Crystal record: RbCoSnF7 (Cmcm)

The starting structure is that of RbCdZrF7 (Cmcm), with Cd replaced by Co, and Zr replaced by Sn.

Method
VASP relaxed the atoms and the lattice in PBE+U, with PBE PAW potentials (F, Co, Rb_sv, Sn_d), a 520 eV cutoff, Gaussian smearing of 0.05 eV, U = 3.32 eV on Co d and 4×4×3 k-points along the computed cell's own vectors. r2SCAN was run once at that geometry, with no U, from the same starting spins. The spins are collinear and spin–orbit coupling is left out, so no moment has an orbital part. An atom's moment is the part within a sphere round it, so the atoms' moments needn't add up to the cell's. In a test, such moments on V to Ni lay typically 0.2 to 0.4 μB from measured ordered moments. In a test, a search of spin orders like the one below ended with antiparallel spins for three in four known antiferromagnets, and with parallel ones for seven in eight ferromagnets.

Computing times, on virtual CPUs of a shared Intel Xeon server
Method | k-points | Work | Runs | Total CPU time
PBE+U (VASP) | 4×4×3 | 1 cell of 20 atoms, relaxed | 5 | 2.2 h
r2SCAN (VASP) | 4×4×3 | 1 cell of 20 atoms, fixed geometry | 1 | 77 min
A total includes any relaxation, mostly from another method's geometry, and further runs for band edges, spin states, other properties or references, whose cells and meshes can differ.

The PBE+U formation energy is against the pure elements, each relaxed by the same method but with no U on Co. It includes the fitted corrections of Wang et al. (2021) that the Materials Project uses: −0.462 eV for each F and −1.638 eV for each Co. In a test on known compounds, such values lay typically 0.05 eV per atom from measured enthalpies, and over 0.18 in one case of ten. It doesn't show whether the crystal is stable against other compounds.

Results
Property | Method and value
Net spin moment of the 20-atom cell | PBE+U gives 0.00 μB, r2SCAN gives 0.00 μB
Formation energy | PBE+U gives −2.737 eV/atom
Volume | PBE+U gives 14.86 Å³ per atom

In PBE+U the state given has antiparallel spins that cancel, and a gap at the computed k-points. Its spins started with sizes of 4 μB on Co. The crystal was first relaxed from a start with parallel spins, and one other pattern of signs was then tried at that geometry. That lay 1 meV per atom of Co below the first state, so it was relaxed in its turn and is the one given. The first had parallel spins, with a net moment of 6.00 μB for this cell. So small a difference leaves the true order open. The relaxation kept the symmetry of the atoms and their starting spins. Any distortions of under 0.02 Å were then averaged out.

Structure
The crystal is orthorhombic (Cmcm). Its 20-atom cell in fractional coordinates:
a, b, c = 6.387, 6.387, 8.303 Å; α, β, γ = 90°, 90°, 118.66°
F 0.8029 0.1971 0.0083
F 0.164 0.4524 0.25
F 0.5476 0.836 0.25
F 0.5376 0.8394 0.75
F 0.1606 0.4624 0.75
F 0.8029 0.1971 0.4917
F 0.4524 0.164 0.75
F 0.8394 0.5376 0.25
F 0.4624 0.1606 0.25
F 0.9975 0.0025 0.25
F 0.1971 0.8029 0.5083
F 0.1971 0.8029 0.9917
F 0.0025 0.9975 0.75
F 0.836 0.5476 0.75
Co 0.8097 0.1903 0.75
Co 0.1903 0.8097 0.25
Rb 0.5 0.5 0.5
Rb 0.5 0.5 0
Sn 0.8093 0.1907 0.25
Sn 0.1907 0.8093 0.75

Spin moments in μB, in the same order of atoms:
PBE+U: 0.01 −0.02 −0.02 0.03 0.03 0.01 0.02 −0.03 −0.03 −0.02 −0.01 −0.01 0.02 0.02 2.79 −2.79 0.00 0.00 0.00 0.00
r2SCAN: 0.01 −0.03 −0.03 0.03 0.03 0.01 0.03 −0.03 −0.03 −0.02 −0.01 −0.01 0.02 0.03 2.76 −2.76 0.00 0.00 0.01 −0.01